Computed properties of Mg3Al3Si2TaO14 (P321)

Mg3Al3Si2TaO14 was modelled from Ca3Al3Si2TaO14 (P321) by replacing Ca by Mg.

Structure relaxed by HSE06 in the program VASP. Also run on that structure: G0W0@HSE06 (VASP). Relaxed separately: r2SCAN (VASP).

Computing times, on virtual CPUs of a shared Intel Xeon server
Method | k-points | One run
HSE06 (VASP) | 2×2×3 | 4.9 min on 16 CPUs
r2SCAN (VASP) | 3×3×5 | 5.5 min on 2 CPUs
r2SCAN-L (VASP) | 3×3×5 | 3 min on 2 CPUs
SCAN (VASP) | 3×3×5 | 6.6 min on 2 CPUs
r2SCANh (VASP) | 2×2×3 | 3.9 min on 12 CPUs
G0W0@HSE06 (VASP) | 2×2×3 | 36 min on 16 CPUs
evGW0@r2SCAN (VASP) | 2×2×3 | 15 min on 16 CPUs
One run is the wall time to compute the 23-atom cell from scratch, at fixed geometry with those k-points, plus any analysis of its bands, orbitals and charges, which differs between methods. Semilocal runs correct the energies, forces and stresses of HSE06 (VASP) for a coarse k-mesh, and a single run's time leaves them out.

A machine-learned potential finds that this structure, once disturbed, distorts and gains at least 15 meV per atom. The G0W0@HSE06 gap is rough, as its basis and k-mesh aren't fully converged. The HSE06 k-mesh is coarse, which can put its gap about 0.05 eV off.

Property | Method and value
Band gap (eV) | HSE06 gives 6.06, G0W0@HSE06 gives 7.54, r2SCAN gives 4.85
Formation energy (eV/atom) | HSE06 gives −2.949, r2SCAN gives −3.101
Volume per atom (Å³) | HSE06 gives 10.59, r2SCAN gives 10.57

In HSE06 the gap is indirect; the conduction edge is mainly Ta d. The self-consistent evGW0@r2SCAN in the program VASP gives a band gap of 7.44 eV.

At 0 K, PBEsol in the program VASP finds it unstable, with imaginary vibration at the zone centre (down to 142i cm⁻¹).

data_Mg3Al3Si2TaO14
_symmetry_space_group_name_H-M 'P321'
_symmetry_Int_Tables_number 150
_cell_length_a 7.691
_cell_length_b 7.691
_cell_length_c 4.755
_cell_angle_alpha 90
_cell_angle_beta 90
_cell_angle_gamma 120
loop_
_atom_site_label
_atom_site_fract_x
_atom_site_fract_y
_atom_site_fract_z
O1 0.3333 0.6667 0.2378
O2 0.1555 0.234 0.2467
O3 0.48 0.132 0.2859
Al1 0 0.2625 0.5
Si1 0.6667 0.3333 0.428
Mg1 0 0.5814 0
Ta1 0 0 0

Mg has 4 O at 2.07 to 2.15 Å; Ta has 6 O at 1.97 Å; Al has 4 O at 1.78 to 1.79 Å.